Relaxed structures: FeCr2S2Se2

Biaxial strain was applied to FeCr2S2Se2 in the (001) plane. Positive strain is tensile. Indices refer to the conventional cell of the ordered crystal (C2/m). The atoms and the rest of the lattice relaxed, so that the only stress is the imposed one.

FeCr2S2Se2 (C2/m), -1.6% biaxial strain in the (001) plane, spin-polarized, relaxed in PBE (GPAW):
{"group": "C2/m", "cell": {"a": 12.459, "b": 3.436, "c": 6.226, "beta": 116.58}, "sites": [["Cr", "4i", 0.2437, 0.5, 0.7438], ["Fe", "2a", 0, 0, 0], ["S", "4i", 0.1337, 0.5, 0.9761], ["Se", "4i", 0.119, 0, 0.4572]]}

FeCr2S2Se2 (C2/m), -0.8% biaxial strain in the (001) plane, spin-polarized, relaxed in PBE (GPAW):
{"group": "C2/m", "cell": {"a": 12.56, "b": 3.464, "c": 6.206, "beta": 116.83}, "sites": [["Cr", "4i", 0.2439, 0.5, 0.7446], ["Fe", "2a", 0, 0, 0], ["S", "4i", 0.1337, 0.5, 0.9758], ["Se", "4i", 0.1201, 0, 0.4577]]}

FeCr2S2Se2 (C2/m), +0.8% biaxial strain in the (001) plane, spin-polarized, relaxed in PBE (GPAW):
{"group": "C2/m", "cell": {"a": 12.763, "b": 3.52, "c": 6.171, "beta": 117.37}, "sites": [["Cr", "4i", 0.2446, 0.5, 0.7463], ["Fe", "2a", 0, 0, 0], ["S", "4i", 0.1339, 0.5, 0.9753], ["Se", "4i", 0.1222, 0, 0.4585]]}

FeCr2S2Se2 (C2/m), +1.6% biaxial strain in the (001) plane, spin-polarized, relaxed in PBE (GPAW):
{"group": "C2/m", "cell": {"a": 12.865, "b": 3.548, "c": 6.157, "beta": 117.65}, "sites": [["Cr", "4i", 0.245, 0.5, 0.7471], ["Fe", "2a", 0, 0, 0], ["S", "4i", 0.1341, 0.5, 0.975], ["Se", "4i", 0.1233, 0, 0.4589]]}

FeCr2S2Se2 (C2/m), +1.6% biaxial strain in the (001) plane, other dimensions held, spin-polarized, relaxed in PBE (GPAW):
{"group": "C2/m", "cell": {"a": 12.865, "b": 3.548, "c": 6.209, "beta": 117.47}, "sites": [["Cr", "4i", 0.2446, 0.5, 0.7463], ["Fe", "2a", 0, 0, 0], ["S", "4i", 0.1345, 0.5, 0.9762], ["Se", "4i", 0.1236, 0, 0.4586]]}
